Relaxed structures: U2SbN2

In U2SbN2, one Sb atom in 6 was replaced by S or Se. All runs used one cell of 30 atoms, in which the atoms and the lattice relaxed.

S substituting for Sb in U2SbN2 (P-3m1), 1 in 6, spin-polarized, relaxed in PBEsol:
{"group": "P-31m", "cell": {"a": 6.598, "c": 14.041}, "sites": [["N", "6k", 0, 0.3297, 0.6938], ["N", "6k", 0, 0.3379, 0.1857], ["S", "1a", 0, 0, 0], ["Sb", "1b", 0, 0, 0.5], ["Sb", "2c", "1/3", "2/3", 0], ["Sb", "2d", "1/3", "2/3", 0.5], ["U", "6k", 0, 0.3233, 0.8534], ["U", "6k", 0, 0.3353, 0.3439]]}

S substituting for Sb in U2SbN2 (P-3m1), 1 in 6, spin-polarized, relaxed in r2SCAN:
{"group": "P-31m", "cell": {"a": 6.736, "c": 14.413}, "sites": [["N", "6k", 0, 0.3327, 0.6942], ["N", "6k", 0, 0.3382, 0.1859], ["S", "1a", 0, 0, 0], ["Sb", "1b", 0, 0, 0.5], ["Sb", "2c", "1/3", "2/3", 0], ["Sb", "2d", "1/3", "2/3", 0.5], ["U", "6k", 0, 0.3272, 0.8513], ["U", "6k", 0, 0.3334, 0.3419]]}

Se substituting for Sb in U2SbN2 (P-3m1), 1 in 6, spin-polarized, relaxed in PBEsol:
{"group": "P-31m", "cell": {"a": 6.604, "c": 14.129}, "sites": [["N", "6k", 0, 0.3312, 0.6924], ["N", "6k", 0, 0.336, 0.1873], ["Sb", "1b", 0, 0, 0.5], ["Sb", "2c", "1/3", "2/3", 0], ["Sb", "2d", "1/3", "2/3", 0.5], ["Se", "1a", 0, 0, 0], ["U", "6k", 0, 0.3278, 0.8507], ["U", "6k", 0, 0.3345, 0.345]]}

Se substituting for Sb in U2SbN2 (P-3m1), 1 in 6, spin-polarized, relaxed in r2SCAN:
{"group": "P-31m", "cell": {"a": 6.742, "c": 14.487}, "sites": [["N", "6k", 0, 0.3336, 0.6932], ["N", "6k", 0, 0.3366, 0.1874], ["Sb", "1b", 0, 0, 0.5], ["Sb", "2c", "1/3", "2/3", 0], ["Sb", "2d", "1/3", "2/3", 0.5], ["Se", "1a", 0, 0, 0], ["U", "6k", 0, 0.33, 0.8491], ["U", "6k", 0, 0.3331, 0.3428]]}
